Tetragonal V3Ta2TiC6 from first principles

V3Ta2TiC6 was built from V3Ta2NbC6 (P4mm; itself made from TaC by substitution) by replacing Nb by Ti.

Method
Our DFT code relaxed the cell in r2SCAN, with our DFT code's soft PAW datasets, plane waves to 500 eV, Gaussian smearing of 0.1 eV. A copy was also relaxed with the hybrid HSE06 (our DFT code) and PBEsol (our DFT code).

Computing times, on virtual CPUs of a shared AMD EPYC server
Method | k-points | One run
r2SCAN (our DFT code) | 10×10×3 | 58 s on 1 CPU
r2SCAN (VASP) | 10×10×3 | not given
PBEsol (our DFT code) | 10×10×3 | 36 s on 1 CPU
r2SCAN+SOC (our DFT code) | 10×10×3 | 83 s on 2 CPUs
OFR2 (VASP) | 10×10×3 | not given
HSE06 (our DFT code) | 10×10×3 | 65 s on 6 CPUs
HSE12 (our DFT code) | 10×10×3 | 76 s on 6 CPUs
PBEsol+DMFT (w2dynamics) | 12×12×4 | not given
One run is the wall time to compute the 12-atom cell from scratch, at fixed geometry with those k-points, plus any analysis of its bands, orbitals and charges, which differs between methods. DMFT's k-points and times are for primitive cells, which can have fewer atoms, and one run covers its bands and all the iterations of its loop.

The formation energy's elemental references include diamond-cubic C. HSE06 tends to make a metal's bands too wide and its moments too large, so a GGA is often nearer to measurement. The density of states is a broadened average over interpolated bands, and can be 20% or more from the value at the Fermi level itself.

Structure
{"space_group": "P4mm (No. 99)", "abc_angstrom": [3.047, 3.047, 12.886], "angles": [90, 90, 90], "sites": [["C", "1a", 0, 0, 0.1672], ["C", "1b", 0.5, 0.5, 0.3302], ["C", "1a", 0, 0, 0.5031], ["C", "1b", 0.5, 0.5, 0.6715], ["C", "1a", 0, 0, 0.8291], ["C", "1b", 0.5, 0.5, 0.9988], ["V", "1b", 0.5, 0.5, 0.1705], ["V", "1a", 0, 0, 0.6741], ["V", "1b", 0.5, 0.5, 0.8269], ["Ti", "1a", 0, 0, 0.3288], ["Ta", "1a", 0, 0, 0.9981], ["Ta", "1b", 0.5, 0.5, 0.5017]]}

Stability
At 0 K, PBEsol finds an imaginary vibration in a supercell of 384 atoms, which may only come from too few k-points.

Properties
Property | r2SCAN | HSE06 | PBEsol
Formation energy (eV/atom) | −0.694 | −0.663 | −0.619
Volume per atom (Å³) | 9.97 | 9.81 | 9.78
Bulk modulus (GPa) | n/a | n/a | 315
Density of states within 0.4 eV of E_F (states/eV per atom) | 0.46 | 0.34 | 0.47

It has no band gap in r2SCAN, and the states at the Fermi level are mainly V d. It has none in HSE06 or HSE12 either. Dynamical mean-field theory (PBEsol+DMFT in w2dynamics; U = 3.7 eV and J = 0.57 eV on Ti d; U = 4.9 eV and J = 0.64 eV on V d) describes the paramagnet at 600 K. Such results depend on U and J. The paramagnet is a Fermi liquid. It has a mass enhancement of 1.2 and no large unscreened d moment.